Relaxed structures: In2CS

Films of In2CS with (11-20) faces were cut to different thicknesses. Each has the bulk's composition, and bare surfaces. Indices refer to the conventional cell of the ordered crystal (R3m). The in-plane lattice was held at the bulk's, and all atoms relaxed.

The (11-20) surface of In2CS (R3m), 3.8 Å film, relaxed in PBE (VASP):
8
Lattice="7.0789 0.0001 0 -2.0929 6.3297 0 0 0 14.9245" pbc="T T F"
C -0.96 3.048 6.357
S 1.687 6.225 6.44
In 0.943 3.869 6.9
In 6.009 1.1 7.241
In 4.962 4.265 7.684
In 1.99 0.704 8.024
S 2.734 3.06 8.484
C -2.006 6.213 8.567
